Relaxed structures: MgSc2Pt2

One point defect at a time was put into MgSc2Pt2: Sc vacancy; Pt vacancy; Pt interstitial. The perfect cell has 30 atoms. Its lattice was held, and the atoms relaxed.

MgSc2Pt2 (P4/mbm), relaxed in PBEsol (VASP):
{"group": "P4/mbm", "cell": {"a": 7.452, "c": 3.363}, "sites": [["Mg", "2b", 0, 0, 0.5], ["Pt", "4h", 0.1389, 0.3611, 0.5], ["Sc", "4g", 0.1587, 0.6587, 0]]}

A neutral Sc vacancy in MgSc2Pt2 (P4/mbm), 30-atom cell, relaxed in r2SCAN (VASP):
{"group": "Amm2", "cell": {"a": 10.277, "b": 10.56, "c": 10.56}, "sites": [["Mg", "4e", 0.5, 0.2496, 0.2467], ["Mg", "8f", 0.1614, 0.2468, 0.7504], ["Pt", "2b", 0.5, 0, 0.1369], ["Pt", "2b", 0.5, 0, 0.8594], ["Pt", "4c", 0.1615, 0, 0.8581], ["Pt", "4c", 0.1641, 0, 0.1414], ["Pt", "4e", 0.5, 0.1386, 0.4978], ["Pt", "8f", 0.1626, 0.1389, 0.5042], ["Sc", "2a", 0, 0, 0.3463], ["Sc", "4c", 0.332, 0, 0.3424], ["Sc", "4c", 0.3337, 0, 0.6591], ["Sc", "4d", 0, 0.1573, 0.0008], ["Sc", "8f", 0.3303, 0.1596, 0.997]]}

A neutral Sc vacancy in MgSc2Pt2 (P4/mbm), 30-atom cell, relaxed in PBEsol (VASP):
{"group": "Amm2", "cell": {"a": 10.088, "b": 10.539, "c": 10.539}, "sites": [["Mg", "4e", 0.5, 0.2487, 0.2464], ["Mg", "8f", 0.1612, 0.2466, 0.7506], ["Pt", "2b", 0.5, 0, 0.1359], ["Pt", "2b", 0.5, 0, 0.8598], ["Pt", "4c", 0.159, 0, 0.8585], ["Pt", "4c", 0.1706, 0, 0.1395], ["Pt", "4e", 0.5, 0.1376, 0.4992], ["Pt", "8f", 0.1573, 0.137, 0.5047], ["Sc", "2a", 0, 0, 0.3397], ["Sc", "4c", 0.3314, 0, 0.3453], ["Sc", "4c", 0.3315, 0, 0.6592], ["Sc", "4d", 0, 0.1555, 0.0034], ["Sc", "8f", 0.3303, 0.1608, 0.9955]]}

A neutral Pt vacancy in MgSc2Pt2 (P4/mbm), 30-atom cell, relaxed in r2SCAN (VASP):
{"group": "Amm2", "cell": {"a": 10.277, "b": 10.56, "c": 10.56}, "sites": [["Mg", "4d", 0, 0.2406, 0.2456], ["Mg", "8f", 0.3317, 0.2492, 0.7512], ["Pt", "2a", 0, 0, 0.1278], ["Pt", "4c", 0.3292, 0, 0.1418], ["Pt", "4c", 0.332, 0, 0.8595], ["Pt", "4d", 0, 0.1425, 0.5042], ["Pt", "8f", 0.3333, 0.1391, 0.5005], ["Sc", "2b", 0.5, 0, 0.3391], ["Sc", "2b", 0.5, 0, 0.6574], ["Sc", "4c", 0.1649, 0, 0.3434], ["Sc", "4c", 0.1713, 0, 0.6575], ["Sc", "4e", 0.5, 0.1584, 0.0044], ["Sc", "8f", 0.1702, 0.1584, 0.9988]]}

A neutral Pt vacancy in MgSc2Pt2 (P4/mbm), 30-atom cell, relaxed in PBEsol (VASP):
{"group": "Amm2", "cell": {"a": 10.088, "b": 10.539, "c": 10.539}, "sites": [["Mg", "4d", 0, 0.2417, 0.2457], ["Mg", "8f", 0.3317, 0.2496, 0.751], ["Pt", "2a", 0, 0, 0.128], ["Pt", "4c", 0.3316, 0, 0.1403], ["Pt", "4c", 0.3353, 0, 0.8607], ["Pt", "4d", 0, 0.1414, 0.5035], ["Pt", "8f", 0.3301, 0.1382, 0.501], ["Sc", "2b", 0.5, 0, 0.3417], ["Sc", "2b", 0.5, 0, 0.6559], ["Sc", "4c", 0.1648, 0, 0.3427], ["Sc", "4c", 0.1702, 0, 0.6599], ["Sc", "4e", 0.5, 0.1604, 0.0041], ["Sc", "8f", 0.1697, 0.157, 0.9979]]}

A neutral Pt interstitial in MgSc2Pt2 (P4/mbm), 30-atom cell, relaxed in r2SCAN (VASP):
31
Lattice="7.4669 0 0 0 7.4669 0 0 0 10.2766" pbc="T T T"
Sc 2.471 0.962 0.105
Sc 6.233 2.611 0.057
Pt 6.579 4.875 1.561
Mg 7.354 0.006 1.688
Pt 1.003 2.631 1.698
Pt 4.721 0.951 1.785
Mg 3.682 3.589 1.799
Pt 2.692 6.244 1.998
Sc 6.34 2.625 3.371
Sc 5.026 6.194 3.447
Sc 2.417 1.062 3.462
Sc 0.96 4.949 3.538
Mg 3.548 3.669 4.752
Pt 4.767 1.125 4.896
Mg 0.091 0.056 5.173
Pt 0.963 2.702 5.196
Pt 2.714 6.343 5.259
Pt 6.069 4.609 5.427
Sc 0.931 4.902 6.838
Sc 5.11 6.753 6.791
Sc 2.632 1.355 6.902
Sc 6.203 2.338 6.97
Mg 3.861 4.39 7.359
Pt 2.57 6.548 8.284
Pt 6.326 4.725 8.512
Pt 0.964 2.658 8.623
Mg 7.46 7.402 8.676
Pt 4.875 0.804 8.921
Pt 3.632 3.247 9.514
Sc 1.432 4.89 10.21
Sc 4.629 5.924 10.246

A neutral Pt interstitial in MgSc2Pt2 (P4/mbm), 30-atom cell, relaxed in PBEsol (VASP):
31
Lattice="7.4521 0 0 0 7.4521 0 0 0 10.0881" pbc="T T T"
Sc 2.464 0.942 0.111
Sc 6.202 2.604 0.059
Pt 6.56 4.852 1.511
Pt 1.001 2.641 1.635
Mg 7.338 0.003 1.655
Pt 4.703 0.932 1.756
Mg 3.682 3.578 1.755
Pt 2.685 6.235 1.998
Sc 6.34 2.624 3.31
Sc 2.394 1.075 3.4
Sc 5.023 6.173 3.383
Sc 0.948 4.922 3.479
Mg 3.542 3.66 4.632
Pt 4.746 1.12 4.777
Mg 0.103 0.046 5.103
Pt 0.951 2.696 5.134
Pt 2.725 6.346 5.151
Pt 6.092 4.614 5.34
Sc 0.947 4.879 6.73
Sc 5.105 6.759 6.664
Sc 2.667 1.389 6.799
Sc 6.161 2.338 6.845
Mg 3.871 4.412 7.186
Pt 2.572 6.549 8.116
Pt 6.321 4.713 8.376
Pt 0.945 2.653 8.481
Mg 7.445 7.388 8.518
Pt 4.853 0.787 8.789
Pt 3.602 3.205 9.292
Sc 1.439 4.887 10.024
Sc 4.593 5.898 10.058
